Relaxed structures: Al3P2Sb

In Al3P2Sb, one P atom in 18 (site 1 of 2) was replaced by Si, S or As. All runs used one cell of 54 atoms, in which the atoms and the lattice relaxed.

Si substituting for P (site 1 of 2) in Al3P2Sb (P3m1), 1 in 18, relaxed in r2SCAN:
{"group": "R3m", "cell": {"a": 12.06, "c": 30.013}, "sites": [["Al", "3a", 0, 0, 0.001], ["Al", "3a", 0, 0, 0.3338], ["Al", "3a", 0, 0, 0.6671], ["Al", "9b", 0.1099, 0.555, 0.5643], ["Al", "9b", 0.1104, 0.2207, 0.2304], ["Al", "9b", 0.1106, 0.5553, 0.2305], ["Al", "9b", 0.2218, 0.4436, 0.4368], ["Al", "9b", 0.2219, 0.4438, 0.1036], ["Al", "9b", 0.2221, 0.4442, 0.7698], ["Al", "18c", 0.0008, 0.3334, 0.0006], ["P", "3a", 0, 0, 0.4133], ["P", "3a", 0, 0, 0.7466], ["P", "9b", 0.1105, 0.5553, 0.6425], ["P", "9b", 0.1109, 0.5554, 0.3095], ["P", "9b", 0.1111, 0.2222, 0.3093], ["P", "18c", 0.0018, 0.3337, 0.4133], ["Sb", "9b", 0.2213, 0.1107, 0.8594], ["Sb", "9b", 0.2215, 0.4431, 0.8591], ["Sb", "9b", 0.222, 0.4439, 0.1928], ["Si", "3a", 0, 0, 0.0806]]}

Si substituting for P (site 1 of 2) in Al3P2Sb (P3m1), 1 in 18, relaxed in PBEsol:
{"group": "R3m", "cell": {"a": 12.028, "c": 29.947}, "sites": [["Al", "3a", 0, 0, 0.3329], ["Al", "3a", 0, 0, 0.6662], ["Al", "3a", 0, 0, 0.999], ["Al", "9b", 0.1103, 0.5552, 0.8965], ["Al", "9b", 0.1105, 0.5552, 0.5638], ["Al", "9b", 0.1105, 0.5552, 0.2298], ["Al", "9b", 0.2204, 0.1102, 0.7695], ["Al", "9b", 0.2215, 0.443, 0.7689], ["Al", "9b", 0.2219, 0.4439, 0.1027], ["Al", "18c", 0.0001, 0.3341, 0.3328], ["P", "3a", 0, 0, 0.2534], ["P", "3a", 0, 0, 0.5866], ["P", "9b", 0.222, 0.444, 0.6906], ["P", "9b", 0.2221, 0.4442, 0.0237], ["P", "9b", 0.2221, 0.1111, 0.6905], ["P", "18c", 0.0004, 0.3351, 0.92], ["Sb", "9b", 0.1097, 0.5549, 0.4745], ["Sb", "9b", 0.1105, 0.5552, 0.1406], ["Sb", "9b", 0.1106, 0.2212, 0.1407], ["Si", "3a", 0, 0, 0.9194]]}

S substituting for P (site 1 of 2) in Al3P2Sb (P3m1), 1 in 18, relaxed in r2SCAN:
{"group": "R3m", "cell": {"a": 12.097, "c": 29.699}, "sites": [["Al", "3a", 0, 0, 0.3334], ["Al", "3a", 0, 0, 0.6682], ["Al", "3a", 0, 0, 0.9999], ["Al", "9b", 0.1029, 0.5514, 0.2287], ["Al", "9b", 0.1108, 0.2215, 0.8958], ["Al", "9b", 0.1109, 0.2217, 0.2291], ["Al", "9b", 0.2214, 0.1107, 0.7702], ["Al", "9b", 0.2216, 0.4433, 0.1036], ["Al", "9b", 0.222, 0.111, 0.1036], ["Al", "18c", 0, 0.3327, 0.0001], ["P", "3a", 0, 0, 0.2534], ["P", "3a", 0, 0, 0.9199], ["P", "9b", 0.2219, 0.111, 0.0239], ["P", "9b", 0.222, 0.111, 0.6901], ["P", "9b", 0.2222, 0.1111, 0.3573], ["P", "18c", 0, 0.3329, 0.2534], ["S", "3a", 0, 0, 0.587], ["Sb", "9b", 0.1108, 0.5554, 0.4733], ["Sb", "9b", 0.1108, 0.2216, 0.4733], ["Sb", "9b", 0.1109, 0.2217, 0.1401]]}

S substituting for P (site 1 of 2) in Al3P2Sb (P3m1), 1 in 18, relaxed in PBEsol:
{"group": "R3m", "cell": {"a": 12.068, "c": 29.627}, "sites": [["Al", "3a", 0, 0, 0.3334], ["Al", "3a", 0, 0, 0.6682], ["Al", "3a", 0, 0, 0.9999], ["Al", "9b", 0.1036, 0.5518, 0.2288], ["Al", "9b", 0.1108, 0.2215, 0.8959], ["Al", "9b", 0.1108, 0.2217, 0.2293], ["Al", "9b", 0.2213, 0.1107, 0.7701], ["Al", "9b", 0.2216, 0.4431, 0.1035], ["Al", "9b", 0.222, 0.111, 0.1034], ["Al", "18c", 0.0001, 0.3326, 0.0001], ["P", "3a", 0, 0, 0.2534], ["P", "3a", 0, 0, 0.9199], ["P", "9b", 0.2219, 0.1109, 0.0237], ["P", "9b", 0.2222, 0.1111, 0.3571], ["P", "9b", 0.2222, 0.1111, 0.6899], ["P", "18c", 0.0001, 0.3328, 0.2534], ["S", "3a", 0, 0, 0.5869], ["Sb", "9b", 0.1107, 0.5554, 0.4735], ["Sb", "9b", 0.1108, 0.2215, 0.4734], ["Sb", "9b", 0.1108, 0.2216, 0.1403]]}

As substituting for P (site 1 of 2) in Al3P2Sb (P3m1), 1 in 18, relaxed in r2SCAN:
{"group": "R3m", "cell": {"a": 12.11, "c": 29.819}, "sites": [["Al", "3a", 0, 0, 0.3332], ["Al", "3a", 0, 0, 0.6681], ["Al", "3a", 0, 0, 0.9998], ["Al", "9b", 0.1057, 0.5529, 0.2284], ["Al", "9b", 0.111, 0.2221, 0.229], ["Al", "9b", 0.1111, 0.5555, 0.5624], ["Al", "9b", 0.2221, 0.4442, 0.1037], ["Al", "9b", 0.2221, 0.4443, 0.7704], ["Al", "9b", 0.2222, 0.1111, 0.7703], ["Al", "18c", 0.0001, 0.3335, 0.6666], ["As", "3a", 0, 0, 0.5863], ["P", "3a", 0, 0, 0.2534], ["P", "3a", 0, 0, 0.92], ["P", "9b", 0.222, 0.444, 0.3576], ["P", "9b", 0.2222, 0.1111, 0.0241], ["P", "9b", 0.2222, 0.4444, 0.0241], ["P", "18c", 0.001, 0.3334, 0.92], ["Sb", "9b", 0.1107, 0.5554, 0.1397], ["Sb", "9b", 0.1111, 0.2221, 0.14], ["Sb", "9b", 0.1111, 0.2221, 0.8067]]}

As substituting for P (site 1 of 2) in Al3P2Sb (P3m1), 1 in 18, relaxed in PBEsol:
{"group": "R3m", "cell": {"a": 12.077, "c": 29.754}, "sites": [["Al", "3a", 0, 0, 0.0015], ["Al", "3a", 0, 0, 0.3332], ["Al", "3a", 0, 0, 0.6666], ["Al", "9b", 0.1054, 0.5527, 0.5619], ["Al", "9b", 0.111, 0.2221, 0.5625], ["Al", "9b", 0.1111, 0.5556, 0.8959], ["Al", "9b", 0.2221, 0.4442, 0.4369], ["Al", "9b", 0.2221, 0.4442, 0.1036], ["Al", "9b", 0.2222, 0.1111, 0.1035], ["Al", "18c", 0.0001, 0.3335, 0.9999], ["As", "3a", 0, 0, 0.9195], ["P", "3a", 0, 0, 0.2533], ["P", "3a", 0, 0, 0.5867], ["P", "9b", 0.222, 0.4439, 0.6908], ["P", "9b", 0.2222, 0.1111, 0.3573], ["P", "9b", 0.2222, 0.4444, 0.3572], ["P", "18c", 0.0011, 0.3335, 0.2534], ["Sb", "9b", 0.1107, 0.5554, 0.4731], ["Sb", "9b", 0.111, 0.2221, 0.4735], ["Sb", "9b", 0.111, 0.2221, 0.1402]]}
